Relaxed structures: RuCoSi4

In RuCoSi4, every Co atom was replaced by Fe, Ni or Ir. Each began in the structure of RuCoSi4, and the atoms and the lattice relaxed within its symmetry.

RuCoSi4 (R-3m), unstable to distortion according to a learned potential, relaxed in PBE (VASP):
{"group": "R-3m", "cell": {"a": 3.749, "c": 20.648}, "sites": [["Co", "3a", 0, 0, 0], ["Ru", "3b", 0, 0, 0.5], ["Si", "6c", 0, 0, 0.1101], ["Si", "6c", 0, 0, 0.3757]]}

RuNiSi4 (R-3m), unstable to distortion according to a learned potential, relaxed in PBE (VASP):
{"group": "R-3m", "cell": {"a": 3.902, "c": 19.524}, "sites": [["Ni", "3a", 0, 0, 0], ["Ru", "3b", 0, 0, 0.5], ["Si", "6c", 0, 0, 0.1203], ["Si", "6c", 0, 0, 0.3739]]}

RuIrSi4 (R-3m), relaxed in PBE (VASP) (doubtful):
{"group": "R-3m", "cell": {"a": 4.019, "c": 19.867}, "sites": [["Ir", "3a", 0, 0, 0], ["Ru", "3b", 0, 0, 0.5], ["Si", "6c", 0, 0, 0.1253], ["Si", "6c", 0, 0, 0.3766]]}

RuIrSi4 (R-3m), held on the lattice of RuCoSi4, relaxed in PBE (VASP):
{"group": "R-3m", "cell": {"a": 3.749, "c": 20.648}, "sites": [["Ir", "3a", 0, 0, 0], ["Ru", "3b", 0, 0, 0.5], ["Si", "6c", 0, 0, 0.1172], ["Si", "6c", 0, 0, 0.3846]]}
